Orthorhombic Nb4CAs3 from first principles

Nb4CAs3 was modelled from Nb4CN3 (Pmmm; itself made from NbN by substitution) by replacing N by As.

Quantum ESPRESSO relaxed the cell in PBEsol, with GBRV 1.5 ultrasoft PBEsol pseudopotentials, cutoffs of 40 Ry for the orbitals and 320 Ry for the density, and Gaussian smearing of 0.1 eV. A copy was also relaxed with the machine-learned potential SevenNet-0.

Computing times, on virtual CPUs of a shared server
Method | k-points | One run
PBEsol (Quantum ESPRESSO) | 10×7×5 | 2.1 min on 4 CPUs
LAK (VASP) | 10×7×5 | not given
SevenNet-0 | n/a | under 1 s on 1 CPU
One run is the wall time to compute the 8-atom cell from scratch, at fixed geometry with those k-points, plus any analysis of its bands, orbitals and charges, which differs between methods.

A machine-learned potential finds that this structure, once disturbed, distorts and gains at least 169 meV per atom. The density of states is a broadened average over interpolated bands, and can be 20% or more from the value at the Fermi level itself. The formation energy's elemental references include diamond-cubic C.

Formation energy (eV/atom): PBEsol gives −0.273, SevenNet-0 gives −0.482
Volume per atom (Å³): PBEsol gives 16.40, SevenNet-0 gives 16.30
Density of states at E_F (states/eV per atom): PBEsol gives 0.76

It has no band gap in PBEsol, and the states at the Fermi level are mainly Nb d.

At 0 K, SevenNet-0 finds it unstable against strain.

The crystal is orthorhombic (Pmmm). Its primitive cell in extended XYZ format, in Å:
8
Lattice="3.405 0 0 0 5.0184 0 0 0 7.6782" pbc="T T T"
C 1.703 2.509 3.839
As 0 0 1.902
As 0 0 5.776
As 1.703 2.509 0
Nb 0 2.509 5.208
Nb 1.703 0 0
Nb 0 2.509 2.47
Nb 1.703 0 3.839